Relaxed structures: Zn2SSe

In Zn2SSe, every Zn atom was replaced by Mg or Cd. Each began in the structure of Zn2SSe, and the atoms and the lattice relaxed within its symmetry.

Zn2SSe (P3m1), relaxed in PBEsol (GPAW):
{"group": "P3m1", "cell": {"a": 3.883, "c": 19.074}, "sites": [["S", "1a", 0, 0, 0.4585], ["S", "1b", "1/3", "2/3", 0.6188], ["S", "1c", "2/3", "1/3", 0.2989], ["Se", "1a", 0, 0, 0.7842], ["Se", "1b", "1/3", "2/3", 0.1313], ["Se", "1c", "2/3", "1/3", 0.9575], ["Zn", "1a", 0, 0, 0.3366], ["Zn", "1a", 0, 0, 0.6563], ["Zn", "1b", "1/3", "2/3", 0.0036], ["Zn", "1b", "1/3", "2/3", 0.4966], ["Zn", "1c", "2/3", "1/3", 0.1775], ["Zn", "1c", "2/3", "1/3", 0.8301]]}
